Relaxed structures: MgPdNiO4

In MgPdNiO4, one Pd atom in 4 was replaced by Ir or Pt. All runs used one cell of 28 atoms, in which the atoms and the lattice relaxed.

MgPdNiO4 (Imma), spin-polarized, relaxed in r2SCAN:
{"group": "Imma", "cell": {"a": 5.887, "b": 6.024, "c": 8.559}, "sites": [["Mg", "4e", 0, 0.25, 0.6391], ["Ni", "4c", 0.25, 0.25, 0.25], ["O", "8h", 0, 0.0199, 0.2341], ["O", "8i", 0.2289, 0.25, 0.0054], ["Pd", "4a", 0, 0, 0]]}

MgPdNiO4 (Imma), spin-polarized, relaxed in PBEsol:
{"group": "Imma", "cell": {"a": 5.86, "b": 6.011, "c": 8.546}, "sites": [["Mg", "4e", 0, 0.25, 0.6377], ["Ni", "4c", 0.25, 0.25, 0.25], ["O", "8h", 0, 0.0261, 0.2345], ["O", "8i", 0.2315, 0.25, 0.0076], ["Pd", "4a", 0, 0, 0]]}

MgPdNiO4 (Imma), spin-polarized, relaxed in r2SCAN+rVV10:
{"group": "Imma", "cell": {"a": 5.867, "b": 6.01, "c": 8.533}, "sites": [["Mg", "4e", 0, 0.25, 0.6388], ["Ni", "4c", 0.25, 0.25, 0.25], ["O", "8h", 0, 0.0199, 0.2344], ["O", "8i", 0.2296, 0.25, 0.0056], ["Pd", "4a", 0, 0, 0]]}

MgPdNiO4 (Imma), spin-polarized, relaxed in HSE06:
{"group": "Imma", "cell": {"a": 5.884, "b": 5.989, "c": 8.571}, "sites": [["Mg", "4e", 0, 0.25, 0.6407], ["Ni", "4c", 0.25, 0.25, 0.25], ["O", "8h", 0, 0.0176, 0.231], ["O", "8i", 0.225, 0.25, 0.0029], ["Pd", "4a", 0, 0, 0]]}

Ir substituting for Pd in MgPdNiO4 (Imma), 1 in 4, spin-polarized, relaxed in r2SCAN:
{"group": "P2/m", "cell": {"a": 6.051, "b": 5.879, "c": 8.544, "beta": 90.08}, "sites": [["Ir", "1d", 0.5, 0, 0], ["Mg", "2m", 0.2487, 0, 0.6394], ["Mg", "2n", 0.2488, 0.5, 0.862], ["Ni", "4o", 0.2488, 0.2508, 0.2503], ["O", "2m", 0.023, 0, 0.2362], ["O", "2m", 0.4806, 0, 0.2322], ["O", "2n", 0.0195, 0.5, 0.2662], ["O", "2n", 0.4786, 0.5, 0.2651], ["O", "4o", 0.2474, 0.229, 0.0047], ["O", "4o", 0.2499, 0.2714, 0.4954], ["Pd", "1a", 0, 0, 0], ["Pd", "1f", 0, 0.5, 0.5], ["Pd", "1h", 0.5, 0.5, 0.5]]}

Ir substituting for Pd in MgPdNiO4 (Imma), 1 in 4, spin-polarized, relaxed in PBEsol:
{"group": "P2/m", "cell": {"a": 6.033, "b": 5.834, "c": 8.553, "beta": 90.47}, "sites": [["Ir", "1d", 0.5, 0, 0], ["Mg", "2m", 0.2488, 0, 0.6386], ["Mg", "2n", 0.2534, 0.5, 0.8631], ["Ni", "4o", 0.2479, 0.2502, 0.2507], ["O", "2m", 0.0286, 0, 0.2365], ["O", "2m", 0.474, 0, 0.2325], ["O", "2n", 0.0214, 0.5, 0.2667], ["O", "2n", 0.4694, 0.5, 0.2651], ["O", "4o", 0.249, 0.2685, 0.4935], ["O", "4o", 0.2503, 0.2309, 0.008], ["Pd", "1a", 0, 0, 0], ["Pd", "1f", 0, 0.5, 0.5], ["Pd", "1h", 0.5, 0.5, 0.5]]}

Ir substituting for Pd in MgPdNiO4 (Imma), 1 in 4, spin-polarized, relaxed in r2SCAN+rVV10:
{"group": "P2/m", "cell": {"a": 6.038, "b": 5.859, "c": 8.518, "beta": 90.1}, "sites": [["Ir", "1d", 0.5, 0, 0], ["Mg", "2m", 0.2488, 0, 0.6391], ["Mg", "2n", 0.2489, 0.5, 0.8623], ["Ni", "4o", 0.2488, 0.2508, 0.2503], ["O", "2m", 0.0229, 0, 0.2366], ["O", "2m", 0.4803, 0, 0.2327], ["O", "2n", 0.0193, 0.5, 0.2658], ["O", "2n", 0.4785, 0.5, 0.2647], ["O", "4o", 0.2474, 0.2296, 0.005], ["O", "4o", 0.2499, 0.2708, 0.4952], ["Pd", "1a", 0, 0, 0], ["Pd", "1f", 0, 0.5, 0.5], ["Pd", "1h", 0.5, 0.5, 0.5]]}

Pt substituting for Pd in MgPdNiO4 (Imma), 1 in 4, spin-polarized, relaxed in r2SCAN:
{"group": "P2/m", "cell": {"a": 6.043, "b": 5.887, "c": 8.568, "beta": 90.16}, "sites": [["Mg", "2m", 0.2496, 0, 0.6389], ["Mg", "2n", 0.2511, 0.5, 0.8602], ["Ni", "4o", 0.2485, 0.2504, 0.2513], ["O", "2m", 0.0194, 0, 0.2343], ["O", "2m", 0.48, 0, 0.2352], ["O", "2n", 0.0186, 0.5, 0.2663], ["O", "2n", 0.4791, 0.5, 0.2659], ["O", "4o", 0.2495, 0.2715, 0.4949], ["O", "4o", 0.25, 0.2291, 0.0054], ["Pd", "1a", 0, 0, 0], ["Pd", "1f", 0, 0.5, 0.5], ["Pd", "1h", 0.5, 0.5, 0.5], ["Pt", "1d", 0.5, 0, 0]]}

Pt substituting for Pd in MgPdNiO4 (Imma), 1 in 4, spin-polarized, relaxed in PBEsol:
{"group": "P2/m", "cell": {"a": 6.037, "b": 5.86, "c": 8.551, "beta": 90.38}, "sites": [["Mg", "2m", 0.2472, 0, 0.6377], ["Mg", "2n", 0.2551, 0.5, 0.8611], ["Ni", "4o", 0.2481, 0.2505, 0.2511], ["O", "2m", 0.0271, 0, 0.2345], ["O", "2m", 0.4759, 0, 0.2347], ["O", "2n", 0.0222, 0.5, 0.266], ["O", "2n", 0.4707, 0.5, 0.266], ["O", "4o", 0.2484, 0.269, 0.4929], ["O", "4o", 0.2547, 0.2319, 0.0073], ["Pd", "1a", 0, 0, 0], ["Pd", "1f", 0, 0.5, 0.5], ["Pd", "1h", 0.5, 0.5, 0.5], ["Pt", "1d", 0.5, 0, 0]]}

Pt substituting for Pd in MgPdNiO4 (Imma), 1 in 4, spin-polarized, relaxed in r2SCAN+rVV10:
{"group": "P2/m", "cell": {"a": 6.03, "b": 5.867, "c": 8.542, "beta": 90.17}, "sites": [["Mg", "2m", 0.2495, 0, 0.6386], ["Mg", "2n", 0.2513, 0.5, 0.8605], ["Ni", "4o", 0.2485, 0.2504, 0.2513], ["O", "2m", 0.0195, 0, 0.2346], ["O", "2m", 0.48, 0, 0.2355], ["O", "2n", 0.0185, 0.5, 0.2659], ["O", "2n", 0.479, 0.5, 0.2656], ["O", "4o", 0.2494, 0.2709, 0.4948], ["O", "4o", 0.2502, 0.2298, 0.0056], ["Pd", "1a", 0, 0, 0], ["Pd", "1f", 0, 0.5, 0.5], ["Pd", "1h", 0.5, 0.5, 0.5], ["Pt", "1d", 0.5, 0, 0]]}

Pt substituting for Pd in MgPdNiO4 (Imma), 1 in 4, spin-polarized, relaxed in HSE06:
{"group": "P2/m", "cell": {"a": 6.011, "b": 5.884, "c": 8.579, "beta": 90.1}, "sites": [["Mg", "2m", 0.2505, 0, 0.6404], ["Mg", "2n", 0.2498, 0.5, 0.8588], ["Ni", "4o", 0.2487, 0.2503, 0.2511], ["O", "2m", 0.0166, 0, 0.2313], ["O", "2m", 0.4811, 0, 0.233], ["O", "2n", 0.0171, 0.5, 0.2693], ["O", "2n", 0.482, 0.5, 0.2688], ["O", "4o", 0.2481, 0.2256, 0.0032], ["O", "4o", 0.25, 0.2756, 0.4973], ["Pd", "1a", 0, 0, 0], ["Pd", "1f", 0, 0.5, 0.5], ["Pd", "1h", 0.5, 0.5, 0.5], ["Pt", "1d", 0.5, 0, 0]]}
